Tetragonal Ca2PdInN from first principles

This crystal was built from Ca2IrInN (P4/mmm) by replacing Ir by Pd.

How was it computed?
r2SCAN: meta-GGA DFT (our DFT code), gave the structure
HSE06: hybrid DFT (our DFT code), relaxed for itself
PBEsol: plane-wave DFT (our DFT code), relaxed for itself
PET-OMat-S: machine-learned potential, relaxed for itself

Computing times, on virtual CPUs of a shared AMD EPYC server
Method | k-points | One run
r2SCAN (our DFT code) | 8×8×10 | 44 s on 1 CPU
r2SCAN (VASP) | 8×8×10 | not given
PBEsol (our DFT code) | 8×8×10 | 28 s on 1 CPU
r2SCAN (our DFT code, second run) | 8×8×10 | 26 s on 1 CPU
mBEEF (VASP) | 8×8×10 | not given
HSE06 (our DFT code) | 7×7×8 | 39 s on 4 CPUs
PET-OMat-S | n/a | under 1 s on 1 CPU
PBEsol+DMFT (w2dynamics) | 10×8×8 | not given
One run is the wall time to compute the 5-atom cell from scratch, at fixed geometry with those k-points, plus any analysis of its bands, orbitals and charges, which differs between methods. DMFT's k-points and times are for primitive cells, which can have fewer atoms, and one run covers its bands and all the iterations of its loop.

A machine-learned potential finds that this structure, once disturbed, distorts and gains at least 24 meV per atom. HSE06 tends to make a metal's bands too wide and its moments too large, so a GGA is often nearer to measurement. The density of states is a broadened average over interpolated bands, and can be 20% or more from the value at the Fermi level itself.

Where are the atoms?
Tetragonal, P4/mmm (No. 123), with a = 4.873 Å, c = 4.180 Å
N 1b (0, 0, 1/2)
Ca 2e (0, 1/2, 1/2)
In 1c (1/2, 1/2, 0)
Pd 1a (0, 0, 0)

What does the calculation predict?
Property | Method and value
Formation energy (eV/atom) | r2SCAN gives −0.538, HSE06 gives −0.435, PBEsol gives −0.518, PET-OMat-S gives −0.497
Volume per atom (Å³) | r2SCAN gives 19.85, HSE06 gives 19.96, PBEsol gives 19.30, PET-OMat-S gives 20.27
Bulk modulus (GPa) | HSE06 gives 70, PBEsol gives 74, PET-OMat-S gives 66
Density of states at E_F (states/eV per atom) | r2SCAN gives 0.64, HSE06 gives 0.38, PBEsol gives 0.68
Shear modulus (GPa) | HSE06 gives 40, PBEsol gives 39, PET-OMat-S gives 33
Debye temperature from elasticity (K) | HSE06 gives 338, PBEsol gives 329, PET-OMat-S gives 308
Highest phonon at Γ (cm⁻¹) | HSE06 gives 374, PBEsol gives 523, PET-OMat-S gives 411

It has no band gap in r2SCAN. It has none in HSE06 either. Dynamical mean-field theory (PBEsol+DMFT in w2dynamics; U = 5.2 eV and J = 0.7 eV on Pd d; a static U of 6 eV on N p) describes the paramagnet at 600 K. Such results depend on U and J, and some true Mott insulators stay metals. The paramagnet is a Fermi liquid. It has a mass enhancement of 1.0 and no large unscreened d moment.

What is known of its stability?
At 0 K, PBEsol finds it unstable, with imaginary vibration at the zone centre (down to 31i cm⁻¹).